Relaxed structures: SnPtS3Te

In SnPtS3Te, every Pt atom was replaced by Ti, Zr or Hf. Each began in the structure of SnPtS3Te, and the atoms and the lattice relaxed within its symmetry.

SnPtS3Te (P3m1), relaxed in rev-vdW-DF2 (Quantum ESPRESSO):
{"group": "P3m1", "cell": {"a": 3.68, "c": 11.726}, "sites": [["Pt", "1c", "2/3", "1/3", 0.1191], ["S", "1a", 0, 0, 0.0183], ["S", "1b", "1/3", "2/3", 0.2194], ["S", "1c", "2/3", "1/3", 0.7746], ["Sn", "1b", "1/3", "2/3", 0.6483], ["Te", "1a", 0, 0, 0.4703]]}

SnTiS3Te (P3m1), relaxed in r2SCAN+rVV10 (VASP):
{"group": "P3m1", "cell": {"a": 3.632, "c": 12.253}, "sites": [["S", "1a", 0, 0, 0.0112], ["S", "1b", "1/3", "2/3", 0.2272], ["S", "1c", "2/3", "1/3", 0.7656], ["Sn", "1b", "1/3", "2/3", 0.6459], ["Te", "1a", 0, 0, 0.4818], ["Ti", "1c", "2/3", "1/3", 0.1184]]}

SnTiS3Te (P3m1), relaxed in rev-vdW-DF2 (Quantum ESPRESSO):
{"group": "P3m1", "cell": {"a": 3.592, "c": 12.404}, "sites": [["S", "1a", 0, 0, 0.0093], ["S", "1b", "1/3", "2/3", 0.2266], ["S", "1c", "2/3", "1/3", 0.7718], ["Sn", "1b", "1/3", "2/3", 0.6501], ["Te", "1a", 0, 0, 0.4751], ["Ti", "1c", "2/3", "1/3", 0.1172]]}

SnTiS3Te (P3m1), relaxed in LDA (GPAW):
{"group": "P3m1", "cell": {"a": 3.517, "c": 11.944}, "sites": [["S", "1a", 0, 0, 0.0064], ["S", "1b", "1/3", "2/3", 0.2314], ["S", "1c", "2/3", "1/3", 0.7753], ["Sn", "1b", "1/3", "2/3", 0.6498], ["Te", "1a", 0, 0, 0.4693], ["Ti", "1c", "2/3", "1/3", 0.1179]]}

SnZrS3Te (P3m1), relaxed in r2SCAN+rVV10 (VASP):
{"group": "P3m1", "cell": {"a": 3.766, "c": 12.365}, "sites": [["S", "1a", 0, 0, 0.0049], ["S", "1b", "1/3", "2/3", 0.2318], ["S", "1c", "2/3", "1/3", 0.7606], ["Sn", "1b", "1/3", "2/3", 0.6444], ["Te", "1a", 0, 0, 0.4909], ["Zr", "1c", "2/3", "1/3", 0.1175]]}

SnZrS3Te (P3m1), relaxed in rev-vdW-DF2 (Quantum ESPRESSO):
{"group": "P3m1", "cell": {"a": 3.753, "c": 12.381}, "sites": [["S", "1a", 0, 0, 0.0032], ["S", "1b", "1/3", "2/3", 0.2331], ["S", "1c", "2/3", "1/3", 0.7636], ["Sn", "1b", "1/3", "2/3", 0.6458], ["Te", "1a", 0, 0, 0.4869], ["Zr", "1c", "2/3", "1/3", 0.1174]]}

SnZrS3Te (P3m1), relaxed in LDA (GPAW):
{"group": "P3m1", "cell": {"a": 3.672, "c": 11.964}, "sites": [["S", "1a", 0, 0, 0.0011], ["S", "1b", "1/3", "2/3", 0.238], ["S", "1c", "2/3", "1/3", 0.7658], ["Sn", "1b", "1/3", "2/3", 0.6452], ["Te", "1a", 0, 0, 0.4813], ["Zr", "1c", "2/3", "1/3", 0.1186]]}

SnHfS3Te (P3m1), relaxed in rev-vdW-DF2 (Quantum ESPRESSO):
{"group": "P3m1", "cell": {"a": 3.73, "c": 12.479}, "sites": [["Hf", "1c", "2/3", "1/3", 0.1168], ["S", "1a", 0, 0, 0.0048], ["S", "1b", "1/3", "2/3", 0.2302], ["S", "1c", "2/3", "1/3", 0.7642], ["Sn", "1b", "1/3", "2/3", 0.6468], ["Te", "1a", 0, 0, 0.4872]]}

SnHfS3Te (P3m1), relaxed in LDA (GPAW):
{"group": "P3m1", "cell": {"a": 3.654, "c": 12.082}, "sites": [["Hf", "1c", "2/3", "1/3", 0.1182], ["S", "1a", 0, 0, 0.0027], ["S", "1b", "1/3", "2/3", 0.2353], ["S", "1c", "2/3", "1/3", 0.7657], ["Sn", "1b", "1/3", "2/3", 0.6458], ["Te", "1a", 0, 0, 0.4822]]}

SnHfS3Te (P3m1), held on the lattice of SnPtS3Te, relaxed in r2SCAN+rVV10 (VASP):
{"group": "P3m1", "cell": {"a": 3.688, "c": 11.7}, "sites": [["Hf", "1c", "2/3", "1/3", 0.1166], ["S", "1a", 0, 0, 0.9988], ["S", "1b", "1/3", "2/3", 0.2366], ["S", "1c", "2/3", "1/3", 0.769], ["Sn", "1b", "1/3", "2/3", 0.6458], ["Te", "1a", 0, 0, 0.4832]]}

SnHfS3Te (P3m1), held on the lattice of SnPtS3Te, relaxed in rev-vdW-DF2 (Quantum ESPRESSO):
{"group": "P3m1", "cell": {"a": 3.68, "c": 11.728}, "sites": [["Hf", "1c", "2/3", "1/3", 0.1164], ["S", "1a", 0, 0, 0.9968], ["S", "1b", "1/3", "2/3", 0.2381], ["S", "1c", "2/3", "1/3", 0.7719], ["Sn", "1b", "1/3", "2/3", 0.6473], ["Te", "1a", 0, 0, 0.4794]]}

SnHfS3Te (P3m1), held on the lattice of SnPtS3Te, relaxed in LDA (GPAW):
{"group": "P3m1", "cell": {"a": 3.63, "c": 11.149}, "sites": [["Hf", "1c", "2/3", "1/3", 0.1165], ["S", "1a", 0, 0, 0.9928], ["S", "1b", "1/3", "2/3", 0.2432], ["S", "1c", "2/3", "1/3", 0.7757], ["Sn", "1b", "1/3", "2/3", 0.6473], ["Te", "1a", 0, 0, 0.4745]]}
